Relaxed structures: YAs

In YAs, every As atom was replaced by P or Sb. Each began in the structure of YAs, and the atoms and the lattice relaxed within its symmetry.

YSb (Fm-3m), held on the lattice of YAs, relaxed in PBEsol (VASP):
{"group": "Fm-3m", "cell": {"a": 5.75}, "sites": [["Sb", "4b", 0, 0, 0.5], ["Y", "4a", 0, 0, 0]]}
